Computed properties of TaV2Ir3Rh3Co3 (P-1)

This crystal was modelled from VIrRhCo (Pmmm) by replacing 33.3% of the V by Ta in an ordered pattern.

Structure relaxed by r2SCAN in a DFT program. Relaxed separately: the hybrid HSE06, PBEsol and the machine-learned potential SevenNet-l3i5.

Computing times, on virtual CPUs of a shared AMD EPYC server
Method | k-points | One run
r2SCAN | 7×7×5 | 1.8 min on 2 CPUs
PBEsol | 7×7×5 | 2.2 min on 1 CPU
r2SCAN (second run) | 7×7×5 | 2.3 min on 4 CPUs
HSE06 | 7×7×5 | 2.4 min on 8 CPUs
SevenNet-l3i5 | n/a | under 1 s on 1 CPU
One run is the wall time to compute the 12-atom cell from scratch, at fixed geometry with those k-points, plus any analysis of its bands, orbitals and charges, which differs between methods.

The properties listed below are for a state with no moment on Co. HSE06 tends to make a metal's bands too wide and its moments too large, so a GGA is often nearer to measurement. The density of states is a broadened average over interpolated bands, and can be 20% or more from the value at the Fermi level itself.

The crystal is triclinic, P-1 (No. 2), with a = 5.253 Å, b = 5.265 Å, c = 6.468 Å, α = 88.3°, β = 88.6°, γ = 61.1°. Its sites are Ta 1a (0, 0, 0); V 2i (0.336, 0.333, 0.671); Co 1e (1/2, 1/2, 0), 2i (0.168, 0.167, 0.337); Rh 1c (0, 1/2, 0), 2i (0.662, 0.166, 0.339); Ir 2i (0.167, 0.660, 0.340), 1d (1/2, 0, 0).

Formation energy (eV/atom): r2SCAN gives −0.361, HSE06 gives −0.304, PBEsol gives −0.403, SevenNet-l3i5 gives −0.371
Volume per atom (Å³): r2SCAN gives 13.04, HSE06 gives 12.88, PBEsol gives 12.88, SevenNet-l3i5 gives 13.54
Bulk modulus (GPa): r2SCAN gives 297, PBEsol gives 303, SevenNet-l3i5 gives 249
Density of states within 0.4 eV of E_F (states/eV per atom): r2SCAN gives 0.66, HSE06 gives 0.37, PBEsol gives 0.75
Shear modulus (GPa): r2SCAN gives 177, PBEsol gives 180, SevenNet-l3i5 gives 101
Debye temperature from elasticity (K): r2SCAN gives 494, PBEsol gives 498, SevenNet-l3i5 gives 379

It has no band gap in r2SCAN. It has none in HSE06 either.

At 0 K, PBEsol finds no imaginary vibration at the zone centre, though SevenNet-l3i5 finds a vibration that is very soft or unstable. Its r2SCAN energy of mixing from VIrRhCo and TaIrRhCo in the Pmmm structure is +13 meV/atom.